Relaxed structures from a DFT study of Bi on Y's site in Y2O3 (Ia-3)

They can include metastable forms and reference structures, such as a clean host or a free molecule. Learned potentials proposed many of the starting structures, and made any amorphous part.

A periodic cell (BiO48Y31, charge +2), relaxed in HSE06:
80
Lattice="0 0 -10.6087 0 10.6087 0 10.6087 0 0" pbc="T T T"
Y 7.92 2.311 -10.603
Y 2.674 3.02 -10.567
O 9.21 9.3 -9.708
O 3.836 1.391 -9.564
O 6.809 3.924 -9.572
O 1.488 6.725 -9.56
O 9.707 1.395 -9.303
O 1.045 3.837 -9.22
O 6.35 6.809 -9.245
O 4.206 9.122 -9.232
O 1.308 9.708 -9.215
O 6.725 1.05 -9.123
O 3.923 4.261 -9.113
O 9.226 6.403 -9.124
Y 5.322 2.666 -8.296
Y 0.007 7.921 -8.3
Y 7.609 5.318 -7.955
Y 3.02 0.045 -7.936
Y 2.315 5.322 -7.946
Y 8.296 10.602 -7.923
Y 0.043 2.675 -7.59
Y 5.286 7.95 -7.614
O 1.39 1.047 -6.774
O 9.239 4.26 -6.81
O 3.918 6.357 -6.786
O 6.684 9.567 -6.813
O 4.26 1.498 -6.687
O 6.357 3.824 -6.692
O 1.038 6.809 -6.687
O 9.556 9.119 -6.728
O 9.121 1.379 -6.404
O 1.497 3.924 -6.35
O 6.784 6.69 -6.362
O 3.8 9.241 -6.352
Y 0 -0.001 -5.308
Y 5.303 0.001 -5.308
Y 2.664 2.316 -5.289
Y 7.95 2.996 -5.323
Y 0 5.302 -5.307
Y 5.305 5.306 -5.306
Y 2.656 7.611 -5.293
Y 7.941 8.291 -5.321
O 6.807 1.366 -4.261
O 3.824 3.919 -4.253
O 9.113 6.683 -4.266
O 1.486 9.228 -4.209
O 1.05 1.488 -3.886
O 9.566 3.799 -3.926
O 4.248 6.784 -3.921
O 6.344 9.113 -3.928
O 3.923 1.039 -3.802
O 6.689 4.249 -3.826
O 1.365 6.35 -3.803
O 9.217 9.564 -3.843
Y 5.318 2.656 -3
Y 10.559 7.936 -3.021
Y 2.31 0.007 -2.69
Y 2.995 5.288 -2.66
Y 8.29 5.289 -2.668
Y 7.588 10.56 -2.676
Y 10.601 2.687 -2.315
Y 5.288 7.942 -2.321
O 1.378 4.207 -1.488
O 6.681 6.345 -1.497
O 3.882 9.556 -1.491
O 9.299 0.903 -1.399
O 6.402 1.487 -1.383
O 4.259 3.801 -1.371
O 9.563 6.768 -1.393
O 0.902 9.212 -1.311
O 9.119 3.883 -1.054
O 3.798 6.685 -1.043
O 6.766 9.218 -1.047
O 1.394 1.308 -0.903
Y 7.935 7.59 -0.052
Y 5.302 0.002 -0.003
Y 5.301 5.304 -0.001
Y 10.607 5.304 0
Y 2.686 8.296 -0.009
Bi 10.606 10.606 -0.004

A periodic cell (BiO48Y31, charge +1, net moment 1 μB), relaxed in HSE06:
80
Lattice="0 0 -10.6087 0 10.6087 0 10.6087 0 0" pbc="T T T"
Y 2.671 3.009 -10.592
O 3.825 1.378 -9.572
O 6.8 3.92 -9.574
O 1.492 6.691 -9.563
O 9.134 9.241 -9.601
O 9.597 1.471 -9.253
O 1.048 3.816 -9.233
O 6.351 6.792 -9.242
O 4.243 9.114 -9.234
O 6.7 1.047 -9.128
O 3.929 4.257 -9.124
O 9.229 6.36 -9.129
O 1.365 9.587 -9.138
Y 5.31 2.654 -8.302
Y -0.001 7.921 -8.294
Y 2.317 5.301 -7.956
Y 7.611 5.304 -7.959
Y 3.019 0.019 -7.948
Y 8.287 10.604 -7.936
Y 0.028 2.663 -7.601
Y 5.303 7.946 -7.617
O 1.387 1.039 -6.795
O 9.236 4.254 -6.806
O 3.925 6.348 -6.8
O 6.684 9.561 -6.805
O 4.266 1.487 -6.69
O 6.356 3.812 -6.694
O 1.046 6.792 -6.691
O 9.56 9.115 -6.705
O 9.123 1.376 -6.376
O 1.495 3.92 -6.353
O 6.794 6.681 -6.36
O 3.813 9.227 -6.356
Y 2.663 2.308 -5.309
Y 7.954 2.993 -5.318
Y 0.003 5.298 -5.312
Y 5.306 5.298 -5.313
Y 2.66 7.601 -5.306
Y 7.951 8.29 -5.316
Y 0.002 10.603 -5.311
Y 5.307 10.603 -5.313
O 6.801 1.368 -4.268
O 3.821 3.916 -4.263
O 9.119 6.677 -4.271
O 1.491 9.22 -4.25
O 1.056 1.483 -3.919
O 9.568 3.805 -3.935
O 4.259 6.784 -3.929
O 6.348 9.111 -3.934
O 3.929 1.036 -3.818
O 6.689 4.25 -3.826
O 1.377 6.343 -3.818
O 9.228 9.557 -3.829
Y 5.313 2.65 -3.008
Y 10.586 7.934 -3.022
Y 3.001 5.292 -2.665
Y 8.298 5.296 -2.668
Y 2.325 10.6 -2.689
Y 7.598 10.578 -2.677
Y 0.004 2.675 -2.332
Y 5.305 7.942 -2.321
O 9.249 1.01 -1.486
O 1.384 4.236 -1.496
O 6.685 6.339 -1.5
O 3.914 9.55 -1.497
O 6.37 1.482 -1.389
O 4.263 3.804 -1.383
O 9.566 6.781 -1.391
O 1.019 9.124 -1.371
O 9.123 3.906 -1.06
O 3.814 6.676 -1.051
O 6.79 9.219 -1.054
O 1.481 1.357 -1.023
Y 7.931 2.317 -0.01
Y 0.003 5.299 -0.008
Y 5.307 5.299 -0.007
Y 7.943 7.588 -0.032
Y 2.684 8.279 -0.007
Bi 0.003 10.602 -0.009
Y 5.307 10.601 -0.007

A periodic cell (BiO48Y31), relaxed in HSE06:
80
Lattice="0 0 -10.6087 0 10.6087 0 10.6087 0 0" pbc="T T T"
Y 2.673 8.277 -10.606
O 3.808 1.373 -9.569
O 6.79 3.921 -9.576
O 1.492 6.667 -9.57
O 9.067 9.192 -9.512
O 9.511 1.535 -9.211
O 1.049 3.8 -9.237
O 6.347 6.782 -9.233
O 4.279 9.112 -9.234
O 6.676 1.041 -9.126
O 3.927 4.256 -9.127
O 9.23 6.326 -9.126
O 1.408 9.504 -9.078
Y 5.304 2.646 -8.313
Y 10.6 7.935 -8.292
Y 2.308 5.296 -7.966
Y 7.609 5.293 -7.964
Y 3.012 10.598 -7.955
Y 8.288 0.003 -7.947
Y 0 2.654 -7.608
Y 5.311 7.949 -7.613
O 1.383 1.041 -6.812
O 9.229 4.258 -6.795
O 3.928 6.34 -6.803
O 6.685 9.562 -6.794
O 4.264 1.483 -6.692
O 6.35 3.805 -6.691
O 1.044 6.78 -6.69
O 9.565 9.112 -6.678
O 1.493 3.919 -6.356
O 6.8 6.676 -6.355
O 3.824 9.22 -6.352
O 9.12 1.377 -6.341
Y 2.653 2.298 -5.315
Y 7.959 2.998 -5.306
Y 0.003 5.298 -5.312
Y 5.308 5.298 -5.31
Y 2.655 7.601 -5.318
Y 7.959 8.297 -5.308
Y 0.004 10.602 -5.314
Y 5.306 10.602 -5.31
O 6.79 1.377 -4.273
O 3.814 3.919 -4.271
O 9.123 6.679 -4.269
O 1.493 9.221 -4.284
O 1.049 1.483 -3.943
O 9.571 3.816 -3.934
O 4.264 6.792 -3.933
O 6.35 9.112 -3.933
O 3.928 1.036 -3.83
O 6.687 4.256 -3.819
O 1.386 6.338 -3.829
O 9.232 9.557 -3.813
Y 5.301 2.647 -3.011
Y 0.005 7.941 -3.018
Y 3.007 5.303 -2.661
Y 8.307 5.302 -2.659
Y 2.328 10.591 -2.677
Y 7.6 10.606 -2.669
Y 0.013 2.664 -2.332
Y 5.31 7.951 -2.312
O 9.201 1.099 -1.554
O 1.387 4.269 -1.498
O 6.687 6.341 -1.499
O 3.941 9.557 -1.498
O 6.335 1.486 -1.39
O 4.268 3.815 -1.39
O 9.566 6.799 -1.387
O 1.107 9.059 -1.416
O 1.543 1.399 -1.106
O 9.121 3.932 -1.054
O 6.807 9.224 -1.053
O 3.824 6.676 -1.049
Y 7.941 2.319 -0.019
Y 2.665 3.003 -0.011
Y 0.003 5.299 -0.009
Y 5.307 5.299 -0.008
Y 7.949 7.593 -0.006
Bi 0.003 10.6 -0.01
Y 5.307 10.603 -0.009

A periodic cell (BiO48Y31, charge -1, net moment 1 μB), relaxed in HSE06:
80
Lattice="0 0 -10.6087 0 10.6087 0 10.6087 0 0" pbc="T T T"
Y 7.977 7.629 -10.585
Y 2.685 8.253 -10.598
Bi 0.156 0.143 -10.463
O 3.824 1.372 -9.58
O 6.777 3.928 -9.566
O 1.503 6.631 -9.57
O 9.037 9.175 -9.394
O 9.374 1.6 -9.165
O 1.038 3.811 -9.234
O 6.348 6.785 -9.225
O 4.301 9.115 -9.23
O 6.644 1.036 -9.115
O 3.921 4.251 -9.125
O 9.227 6.307 -9.121
O 1.453 9.361 -9.005
Y 5.298 2.64 -8.316
Y 10.584 7.918 -8.27
Y 2.303 5.285 -7.966
Y 7.611 5.289 -7.962
Y 2.988 10.601 -7.976
Y 8.265 0.008 -7.933
Y 0.005 2.629 -7.63
Y 5.317 7.957 -7.606
O 1.385 1.025 -6.795
O 9.232 4.258 -6.793
O 3.935 6.338 -6.804
O 6.681 9.556 -6.772
O 4.264 1.48 -6.697
O 6.351 3.801 -6.684
O 1.052 6.764 -6.677
O 9.569 9.102 -6.637
O 1.493 3.909 -6.355
O 9.127 1.376 -6.318
O 6.808 6.675 -6.342
O 3.826 9.22 -6.347
Y 2.653 2.29 -5.322
Y 7.97 3 -5.301
Y 0.006 5.3 -5.309
Y 5.31 5.297 -5.308
Y 2.657 7.598 -5.316
Y 7.973 8.3 -5.286
Y 0.006 10.6 -5.304
Y 5.31 10.601 -5.306
O 6.798 1.381 -4.27
O 3.814 3.922 -4.267
O 9.133 6.685 -4.255
O 1.498 9.214 -4.298
O 1.049 1.49 -3.974
O 9.569 3.834 -3.938
O 4.277 6.795 -3.931
O 6.364 9.12 -3.92
O 3.941 1.039 -3.842
O 6.687 4.264 -3.81
O 1.394 6.335 -3.821
O 9.245 9.56 -3.788
Y 5.302 2.644 -3.008
Y 0.034 7.964 -2.977
Y 2.349 10.571 -2.687
Y 7.641 0.021 -2.641
Y 3.013 5.305 -2.648
Y 8.313 5.319 -2.646
Y 0.021 2.672 -2.353
Y 5.332 7.96 -2.305
O 9.188 1.212 -1.581
O 1.389 4.287 -1.491
O 6.698 6.351 -1.485
O 3.982 9.556 -1.503
O 6.32 1.485 -1.392
O 4.271 3.813 -1.386
O 9.573 6.817 -1.373
O 1.224 9.024 -1.43
O 1.613 1.441 -1.245
O 9.115 3.969 -1.049
O 3.846 6.668 -1.049
O 6.83 9.232 -1.046
Y 7.931 2.336 -0.035
Y 2.642 2.976 -0.004
Y 0.005 5.301 -0.004
Y 5.312 5.297 -0.004
Y 5.314 10.602 -0.006

A periodic cell (BiO48Y31, charge -2), relaxed in HSE06:
80
Lattice="0 0 -10.6087 0 10.6087 0 10.6087 0 0" pbc="T T T"
Y 2.614 2.957 -10.558
Y 7.966 7.627 -10.582
Y 2.68 8.239 -10.604
Bi 0.435 0.424 -10.18
O 3.898 1.389 -9.594
O 6.778 3.918 -9.582
O 1.494 6.642 -9.576
O 8.916 9.097 -9.306
O 1.023 3.886 -9.216
O 6.332 6.768 -9.228
O 4.307 9.128 -9.232
O 6.654 1.031 -9.121
O 9.345 1.638 -9.149
O 3.92 4.251 -9.111
O 9.219 6.284 -9.13
O 1.473 9.331 -8.964
Y 5.317 2.638 -8.32
Y 10.55 7.931 -8.288
Y 2.967 0.044 -8.004
Y 2.297 5.306 -7.97
Y 7.612 5.275 -7.97
Y 8.25 0 -7.939
Y 0.061 2.601 -7.649
Y 5.311 7.965 -7.616
O 9.232 4.255 -6.796
O 3.936 6.343 -6.803
O 6.671 9.557 -6.767
O 1.402 1.012 -6.72
O 4.264 1.494 -6.698
O 6.356 3.803 -6.683
O 1.036 6.764 -6.689
O 9.57 9.099 -6.619
O 1.508 3.908 -6.356
O 3.823 9.221 -6.352
O 9.139 1.374 -6.317
O 6.805 6.672 -6.349
Y 2.65 2.283 -5.302
Y 7.978 2.991 -5.307
Y 0.001 5.292 -5.325
Y 5.309 5.296 -5.308
Y 2.648 7.599 -5.332
Y 7.968 8.296 -5.287
Y 5.294 10.597 -5.311
Y 10.605 10.598 -5.29
O 6.781 1.378 -4.287
O 3.814 3.923 -4.262
O 9.121 6.669 -4.273
O 1.488 9.206 -4.324
O 1.045 1.483 -3.962
O 9.572 3.836 -3.947
O 4.269 6.795 -3.934
O 6.346 9.109 -3.934
O 3.93 1.025 -3.839
O 6.685 4.258 -3.814
O 1.391 6.317 -3.839
O 9.234 9.541 -3.786
Y 5.288 2.637 -3.007
Y 0.036 7.951 -2.982
Y 7.641 0.025 -2.652
Y 8.309 5.318 -2.651
Y 2.329 10.534 -2.676
Y 3.005 5.3 -2.641
Y 0.013 2.665 -2.367
Y 5.331 7.957 -2.308
O 9.112 1.297 -1.699
O 1.388 4.289 -1.478
O 6.683 6.334 -1.498
O 1.316 8.895 -1.515
O 3.999 9.56 -1.506
O 6.298 1.478 -1.4
O 4.267 3.809 -1.385
O 9.553 6.819 -1.384
O 1.651 1.455 -1.27
O 6.833 9.223 -1.064
O 9.111 3.986 -1.049
O 3.85 6.66 -1.047
Y 7.942 2.319 -0.07
Y 0.001 5.317 -0.014
Y 5.306 5.283 -0.01
Y 5.33 10.592 -0.007

A periodic cell (BiO48Y31, charge +2), relaxed in DD-RSH-CAM:
80
Lattice="0 0 -10.6087 0 10.6087 0 10.6087 0 0" pbc="T T T"
Y 7.922 2.302 -10.606
Y 2.672 3.022 -10.561
O 9.224 9.298 -9.718
O 3.847 1.394 -9.564
O 6.804 3.917 -9.568
O 1.482 6.731 -9.559
O 9.712 1.383 -9.301
O 1.046 3.849 -9.217
O 6.35 6.8 -9.24
O 4.202 9.128 -9.228
O 1.309 9.714 -9.228
O 6.731 1.052 -9.127
O 3.92 4.261 -9.122
O 9.226 6.405 -9.131
Y 5.318 2.665 -8.3
Y 0.005 7.924 -8.308
Y 7.607 5.322 -7.953
Y 3.02 0.049 -7.939
Y 2.31 5.32 -7.945
Y 8.305 10.601 -7.926
Y 0.049 2.672 -7.59
Y 5.288 7.951 -7.609
O 1.393 1.047 -6.763
O 9.237 4.256 -6.805
O 3.912 6.361 -6.781
O 6.689 9.567 -6.807
O 4.26 1.488 -6.69
O 6.36 3.83 -6.698
O 1.042 6.805 -6.694
O 9.556 9.125 -6.734
O 9.127 1.383 -6.409
O 1.488 3.921 -6.35
O 6.776 6.694 -6.362
O 3.805 9.237 -6.355
Y 10.606 0 -5.306
Y 2.665 2.311 -5.292
Y 7.951 3.002 -5.323
Y 5.302 5.303 -5.308
Y 10.606 5.306 -5.308
Y 2.656 7.607 -5.288
Y 7.942 8.298 -5.325
Y 5.302 10.607 -5.305
O 6.8 1.371 -4.26
O 9.116 6.688 -4.261
O 3.829 3.913 -4.25
O 1.479 9.226 -4.206
O 1.052 1.484 -3.88
O 9.566 3.804 -3.921
O 4.248 6.777 -3.916
O 6.348 9.117 -3.923
O 3.916 1.043 -3.806
O 6.693 4.248 -3.834
O 1.369 6.35 -3.81
O 9.212 9.559 -3.849
Y 5.32 2.658 -3.003
Y 10.56 7.935 -3.026
Y 2.302 0.005 -2.688
Y 3.001 5.289 -2.659
Y 8.297 5.285 -2.668
Y 7.585 10.561 -2.676
Y 10.6 2.684 -2.305
Y 5.285 7.944 -2.313
O 1.382 4.202 -1.484
O 6.687 6.35 -1.494
O 3.876 9.557 -1.485
O 9.297 0.893 -1.385
O 6.403 1.48 -1.385
O 4.255 3.807 -1.373
O 9.558 6.762 -1.398
O 0.892 9.225 -1.313
O 9.124 3.877 -1.054
O 6.761 9.213 -1.051
O 3.803 6.691 -1.043
O 1.383 1.31 -0.898
Bi 0 0 -0.002
Y -0.001 5.305 -0.004
Y 5.305 5.304 -0.004
Y 7.934 7.585 -0.05
Y 2.684 8.307 -0.009
Y 5.304 10.607 -0.002

A periodic cell (BiO48Y31, charge +1, net moment 1 μB), relaxed in DD-RSH-CAM:
80
Lattice="0 0 -10.6087 0 10.6087 0 10.6087 0 0" pbc="T T T"
Y 2.67 3.013 -10.593
O 3.832 1.383 -9.567
O 6.796 3.915 -9.574
O 1.486 6.698 -9.566
O 9.147 9.242 -9.609
O 9.604 1.458 -9.257
O 1.052 3.824 -9.227
O 6.353 6.785 -9.238
O 4.242 9.121 -9.233
O 1.363 9.596 -9.153
O 6.707 1.045 -9.132
O 3.925 4.253 -9.129
O 9.228 6.365 -9.134
Y 5.315 2.652 -8.31
Y 0.003 7.925 -8.305
Y 2.31 5.307 -7.959
Y 7.609 5.304 -7.962
Y 3.021 0.017 -7.949
Y 8.302 10.604 -7.938
Y 0.026 2.66 -7.598
Y 5.3 7.947 -7.613
O 1.392 1.044 -6.787
O 9.234 4.252 -6.799
O 3.921 6.349 -6.791
O 6.691 9.56 -6.801
O 4.262 1.482 -6.695
O 6.358 3.819 -6.699
O 1.045 6.786 -6.696
O 9.559 9.118 -6.711
O 9.129 1.378 -6.378
O 1.49 3.916 -6.357
O 6.787 6.685 -6.364
O 3.821 9.225 -6.358
Y 2.661 2.3 -5.304
Y 7.956 2.998 -5.318
Y 0.002 5.298 -5.312
Y 5.308 5.299 -5.311
Y 2.657 7.601 -5.307
Y 7.953 8.295 -5.319
Y 0.003 10.602 -5.313
Y 5.307 10.602 -5.312
O 6.794 1.372 -4.266
O 3.827 3.912 -4.261
O 9.124 6.681 -4.267
O 1.485 9.219 -4.246
O 1.054 1.478 -3.913
O 9.569 3.809 -3.928
O 4.256 6.778 -3.926
O 6.352 9.115 -3.93
O 3.924 1.037 -3.824
O 6.693 4.247 -3.832
O 1.381 6.344 -3.826
O 9.222 9.554 -3.837
Y 5.313 2.649 -3.01
Y 10.588 7.936 -3.027
Y 3.007 5.293 -2.662
Y 8.304 5.291 -2.666
Y 2.315 10.602 -2.686
Y 7.592 10.579 -2.675
Y 0.004 2.673 -2.318
Y 5.299 7.944 -2.315
O 9.251 1.001 -1.472
O 1.387 4.232 -1.49
O 6.689 6.344 -1.496
O 3.908 9.551 -1.492
O 6.373 1.476 -1.392
O 4.261 3.811 -1.386
O 9.563 6.773 -1.398
O 1.01 9.139 -1.368
O 9.127 3.899 -1.059
O 3.818 6.683 -1.05
O 6.782 9.213 -1.057
O 1.467 1.354 -1.015
Y 7.933 2.305 -0.009
Y 0.002 5.298 -0.008
Y 5.307 5.298 -0.008
Y 7.945 7.583 -0.032
Y 2.681 8.292 -0.007
Bi 0.003 10.603 -0.007
Y 5.307 10.604 -0.009

A periodic cell (BiO48Y31), relaxed in DD-RSH-CAM:
80
Lattice="0 0 -10.6087 0 10.6087 0 10.6087 0 0" pbc="T T T"
O 3.815 1.376 -9.566
O 6.781 3.917 -9.573
O 1.484 6.671 -9.568
O 9.079 9.191 -9.512
O 9.511 1.522 -9.21
O 1.053 3.807 -9.235
O 6.351 6.774 -9.23
O 4.275 9.119 -9.232
O 6.679 1.043 -9.134
O 3.923 4.252 -9.136
O 9.228 6.33 -9.133
O 1.409 9.504 -9.091
Y 5.304 2.646 -8.315
Y 10.602 7.936 -8.293
Y 2.305 5.296 -7.966
Y 7.607 5.293 -7.964
Y 3.013 10.596 -7.956
Y 8.289 0.001 -7.948
Y 10.607 2.653 -7.607
Y 5.311 7.949 -7.611
O 1.386 1.044 -6.805
O 9.226 4.255 -6.787
O 3.924 6.343 -6.795
O 6.688 9.559 -6.786
O 4.26 1.474 -6.697
O 6.353 3.813 -6.695
O 1.046 6.772 -6.693
O 9.562 9.12 -6.681
O 1.484 3.915 -6.36
O 6.793 6.68 -6.358
O 3.833 9.217 -6.355
O 9.127 1.379 -6.345
Y 2.653 2.295 -5.316
Y 7.959 3 -5.306
Y 0.003 5.298 -5.312
Y 5.308 5.298 -5.31
Y 2.655 7.599 -5.317
Y 7.96 8.3 -5.308
Y 0.004 10.602 -5.314
Y 5.306 10.602 -5.31
O 6.782 1.38 -4.27
O 3.822 3.916 -4.268
O 9.132 6.683 -4.264
O 1.486 9.219 -4.279
O 1.051 1.475 -3.94
O 9.568 3.824 -3.931
O 4.261 6.784 -3.93
O 6.354 9.12 -3.928
O 3.925 1.039 -3.838
O 6.691 4.252 -3.827
O 1.389 6.341 -3.837
O 9.229 9.554 -3.82
Y 5.301 2.647 -3.013
Y 0.007 7.942 -3.019
Y 7.598 -0.001 -2.668
Y 3.009 5.303 -2.66
Y 8.31 5.302 -2.659
Y 2.326 10.593 -2.676
Y 0.011 2.663 -2.33
Y 5.31 7.952 -2.309
O 9.2 1.1 -1.541
O 1.389 4.265 -1.491
O 6.691 6.345 -1.49
O 3.938 9.555 -1.49
O 6.339 1.479 -1.392
O 4.265 3.823 -1.393
O 9.562 6.792 -1.39
O 1.107 9.072 -1.417
O 1.53 1.4 -1.106
O 9.129 3.929 -1.056
O 3.832 6.679 -1.052
O 6.8 9.221 -1.056
Y 7.942 2.317 -0.017
Y 2.665 3.005 -0.013
Y 0.003 5.299 -0.009
Y 5.307 5.3 -0.008
Y 7.95 7.592 -0.004
Y 2.672 8.279 0
Bi 0.004 10.6 -0.01
Y 5.307 10.603 -0.009

A periodic cell (BiO48Y31, charge -1, net moment 1 μB), relaxed in DD-RSH-CAM:
80
Lattice="0 0 -10.6087 0 10.6087 0 10.6087 0 0" pbc="T T T"
Y 7.978 7.626 -10.583
Y 2.684 8.254 -10.599
Bi 0.147 0.134 -10.472
O 3.827 1.374 -9.575
O 6.769 3.925 -9.564
O 1.496 6.633 -9.567
O 9.04 9.168 -9.382
O 9.376 1.586 -9.165
O 1.044 3.815 -9.231
O 6.351 6.777 -9.221
O 4.297 9.122 -9.227
O 6.646 1.039 -9.123
O 3.917 4.247 -9.134
O 9.226 6.312 -9.126
O 1.454 9.363 -9.019
Y 5.297 2.639 -8.319
Y 10.589 7.922 -8.272
Y 2.3 5.285 -7.967
Y 7.609 5.29 -7.963
Y 2.99 10.595 -7.974
Y 8.266 0.007 -7.934
Y -0.001 2.631 -7.628
Y 5.316 7.958 -7.603
O 1.387 1.031 -6.791
O 9.227 4.258 -6.784
O 3.931 6.341 -6.795
O 6.684 9.553 -6.763
O 4.26 1.471 -6.702
O 6.354 3.81 -6.688
O 1.055 6.756 -6.68
O 9.566 9.111 -6.638
O 1.485 3.905 -6.359
O 9.134 1.379 -6.321
O 6.799 6.678 -6.345
O 3.835 9.214 -6.347
Y 2.652 2.287 -5.322
Y 7.971 3.003 -5.301
Y 0.005 5.3 -5.309
Y 5.31 5.297 -5.308
Y 2.656 7.596 -5.315
Y 7.974 8.303 -5.286
Y 0.007 10.601 -5.305
Y 5.31 10.601 -5.305
O 6.79 1.385 -4.268
O 3.822 3.918 -4.264
O 9.14 6.689 -4.251
O 1.492 9.213 -4.294
O 1.052 1.483 -3.972
O 9.567 3.843 -3.935
O 4.274 6.787 -3.928
O 6.368 9.127 -3.916
O 3.938 1.042 -3.85
O 6.691 4.261 -3.818
O 1.398 6.338 -3.828
O 9.242 9.558 -3.796
Y 5.303 2.643 -3.01
Y 0.036 7.965 -2.98
Y 2.347 10.576 -2.683
Y 7.638 0.023 -2.641
Y 3.016 5.305 -2.647
Y 8.317 5.318 -2.644
Y 0.019 2.671 -2.352
Y 5.332 7.961 -2.302
O 9.18 1.223 -1.579
O 1.392 4.284 -1.485
O 6.702 6.355 -1.478
O 3.98 9.554 -1.494
O 6.324 1.48 -1.392
O 4.271 3.822 -1.391
O 9.571 6.809 -1.376
O 1.236 9.027 -1.438
O 1.599 1.441 -1.242
O 9.124 3.967 -1.052
O 3.855 6.671 -1.051
O 6.822 9.229 -1.048
Y 7.935 2.334 -0.03
Y 2.645 2.977 -0.01
Y 0.006 5.301 -0.003
Y 5.313 5.297 -0.004
Y 5.313 10.604 -0.005

A periodic cell (BiO48Y31, charge -2), relaxed in DD-RSH-CAM:
80
Lattice="0 0 -10.6087 0 10.6087 0 10.6087 0 0" pbc="T T T"
Y 2.619 2.963 -10.565
Y 7.963 7.619 -10.576
Bi 0.447 0.436 -10.17
O 3.899 1.39 -9.594
O 6.771 3.916 -9.574
O 1.489 6.646 -9.569
O 8.889 9.068 -9.268
O 9.351 1.626 -9.153
O 1.026 3.887 -9.216
O 6.33 6.756 -9.222
O 4.3 9.129 -9.224
O 6.66 1.036 -9.128
O 3.917 4.247 -9.123
O 9.219 6.278 -9.138
O 1.467 9.337 -8.981
Y 5.312 2.634 -8.326
Y 10.545 7.928 -8.284
Y 2.975 0.041 -8.001
Y 2.292 5.3 -7.971
Y 7.608 5.28 -7.967
Y 8.246 10.603 -7.935
Y 0.056 2.605 -7.643
Y 5.315 7.964 -7.607
O 9.226 4.254 -6.789
O 3.93 6.345 -6.797
O 6.672 9.556 -6.755
O 1.403 1.013 -6.717
O 4.26 1.483 -6.701
O 6.356 3.809 -6.689
O 1.044 6.758 -6.691
O 9.574 9.111 -6.613
O 1.496 3.905 -6.358
O 3.829 9.213 -6.353
O 9.142 1.382 -6.32
O 6.798 6.676 -6.348
Y 2.648 2.28 -5.305
Y 7.976 2.998 -5.306
Y 5.311 5.298 -5.309
Y 10.607 5.297 -5.326
Y 2.652 7.595 -5.325
Y 7.971 8.302 -5.285
Y 5.292 10.593 -5.309
Y 10.603 10.603 -5.288
O 6.769 1.383 -4.289
O 3.823 3.918 -4.261
O 9.127 6.674 -4.268
O 1.481 9.206 -4.328
O 1.05 1.477 -3.958
O 9.569 3.849 -3.947
O 4.271 6.784 -3.929
O 6.35 9.115 -3.931
O 3.929 1.03 -3.848
O 6.689 4.258 -3.822
O 1.396 6.317 -3.849
O 9.232 9.543 -3.789
Y 5.293 2.639 -3.01
Y 0.041 7.949 -2.987
Y 7.631 0.029 -2.656
Y 2.335 10.532 -2.677
Y 3.01 5.301 -2.643
Y 8.314 5.321 -2.648
Y 0.007 2.67 -2.372
Y 5.334 7.959 -2.304
O 9.082 1.335 -1.728
O 1.395 4.286 -1.476
O 6.688 6.338 -1.491
O 1.349 8.875 -1.539
O 4.005 9.561 -1.495
O 6.291 1.469 -1.399
O 4.266 3.817 -1.393
O 9.555 6.816 -1.386
O 1.638 1.453 -1.266
O 6.83 9.22 -1.063
O 9.123 3.992 -1.046
O 3.864 6.659 -1.049
Y 7.94 2.322 -0.074
Y 0.007 5.317 -0.015
Y 5.31 5.279 -0.012
Y 2.682 8.233 -0.004
Y 5.329 10.59 -0.001
